Relaxed structures: CrSBr

Hydrostatic pressure was applied to CrSBr. The atoms and the lattice relaxed at each pressure.

CrSBr (Pmmn), at 2 GPa, spin-polarized, relaxed in rev-vdW-DF2 (VASP):
{"group": "Pmmn", "origin": 2, "cell": {"a": 3.499, "b": 4.688, "c": 7.553}, "sites": [["Br", "2a", 0.25, 0.25, 0.3663], ["Cr", "2b", 0.25, 0.75, 0.8678], ["S", "2a", 0.25, 0.25, 0.9204]]}

CrSBr (Pmmn), at 4 GPa, spin-polarized, relaxed in rev-vdW-DF2 (VASP):
{"group": "Pmmn", "origin": 2, "cell": {"a": 3.478, "b": 4.672, "c": 7.297}, "sites": [["Br", "2a", 0.25, 0.25, 0.3752], ["Cr", "2b", 0.25, 0.75, 0.8653], ["S", "2a", 0.25, 0.25, 0.9157]]}

CrSBr (Pmmn), at 6 GPa, spin-polarized, relaxed in rev-vdW-DF2 (VASP):
{"group": "Pmmn", "origin": 2, "cell": {"a": 3.459, "b": 4.659, "c": 7.112}, "sites": [["Br", "2a", 0.25, 0.25, 0.3815], ["Cr", "2b", 0.25, 0.75, 0.8638], ["S", "2a", 0.25, 0.25, 0.9117]]}
